Crystal record: Cd3Mg5Se4Te4 (R3m)

This crystal was modelled from Cd3Zn5Se4Te4 (R3m; itself made from ZnSe by substitution) by replacing Zn by Mg.

We optimised the atoms and lattice with plane-wave r2SCAN in VASP, keeping the symmetry. We then ran the hybrid HSE06 (VASP) on the result. For comparison we relaxed it with PBEsol (VASP).

Computing times, on virtual CPUs of a shared Intel Xeon server
Method | k-points | One run
r2SCAN (VASP) | 7×7×7 | 9.8 min on 16 CPUs
PBEsol (VASP) | 7×7×7 | 4.3 min on 6 CPUs
HSE06 (VASP) | 4×4×4 | 43 min on 16 CPUs
One run is the wall time to compute the 16-atom cell from scratch, at fixed geometry with those k-points, plus any analysis of its bands, orbitals and charges, which differs between methods.

Spin-orbit coupling is left out of the properties listed below, though the crystal holds Te.

The crystal is trigonal (R3m). Its primitive cell in extended XYZ format, in Å:
16
Lattice="0 -2.2102 -3.8283 0 -4.4205 0 -28.9317 2.2102 1.2761" pbc="T T T"
Mg -3.922 -2.21 -1.276
Mg -7.207 -4.42 -2.552
Mg -11.035 0 0
Mg -14.327 -2.21 -1.276
Mg -21.604 0 0
Se -4.634 -4.42 -2.552
Se -11.753 -2.21 -1.276
Se -15.027 -4.42 -2.552
Se -26.293 -4.42 -2.552
Cd -0.014 0 0
Cd -17.684 -4.42 -2.552
Cd -25.457 -2.21 -1.276
Te -1.13 -2.21 -1.276
Te -8.241 0 0
Te -18.811 0 0
Te -22.616 -2.21 -1.276

At 0 K, the machine-learned potential PET-OMat-S finds no imaginary vibration in a supercell of 64 atoms.

Band gap (eV): r2SCAN gives 1.20, HSE06 gives 1.58, PBEsol gives 0.71
Formation energy (eV/atom): r2SCAN gives −1.014, PBEsol gives −0.794
Volume per atom (Å³): r2SCAN gives 30.60, PBEsol gives 30.18
Harmonic-mean electron mass (m_e): r2SCAN gives 0.196, PBEsol gives 0.137
Harmonic-mean hole mass (m_e): r2SCAN gives 0.39, PBEsol gives 0.33

In r2SCAN the gap is direct; the valence edge is mainly Te p.